Computed properties of TiNb2Ge2 (P4/mbm)

This crystal was modelled from TiNb2Si2 (P4/mbm) by replacing Si by Ge.

VASP relaxed the cell in r2SCAN, with PBE PAW potentials (Ti_sv, Ge_d, Nb_sv), a 520 eV cutoff, Gaussian smearing of 0.1 eV. A copy was also relaxed with the machine-learned potential PET-OMat-S.

Computing times, on virtual CPUs of a shared AMD EPYC server
Method | k-points | One run
r2SCAN (VASP) | 5×5×9 | not given
r2SCAN (GPAW) | 5×5×9 | 2.3 min on 8 CPUs
MS-B86bl (VASP) | 5×5×9 | not given
PET-OMat-S | n/a | under 1 s on 1 CPU
One run is the wall time to compute the 10-atom cell from scratch, at fixed geometry with those k-points, plus any analysis of its bands, orbitals and charges, which differs between methods.

The density of states is a broadened average over interpolated bands, and can be 20% or more from the value at the Fermi level itself.

Method | Formation energy (eV/atom) | Volume per atom (Å³) | Bulk modulus (GPa) | Density of states at E_F (states/eV per atom)
r2SCAN | −0.618 | 16.41 | n/a | 0.31
PET-OMat-S | −0.542 | 16.70 | 165 | n/a

It has no band gap in r2SCAN, and the states at the Fermi level are mainly Nb d and Ti d.

At 0 K, PET-OMat-S finds no imaginary vibration in a supercell of 80 atoms.

The crystal is tetragonal (P4/mbm). Its primitive cell in extended XYZ format, in Å:
10
Lattice="-6.7822 0 0 0 -6.7822 0 0 0 3.5668" pbc="T T T"
Ge -2.49 -5.881 0
Ge -4.292 -0.901 0
Ge -0.901 -2.49 0
Ge -5.881 -4.292 0
Ti 0 0 0
Ti -3.391 -3.391 0
Nb -1.149 -4.54 1.783
Nb -5.634 -2.243 1.783
Nb -2.243 -1.149 1.783
Nb -4.54 -5.634 1.783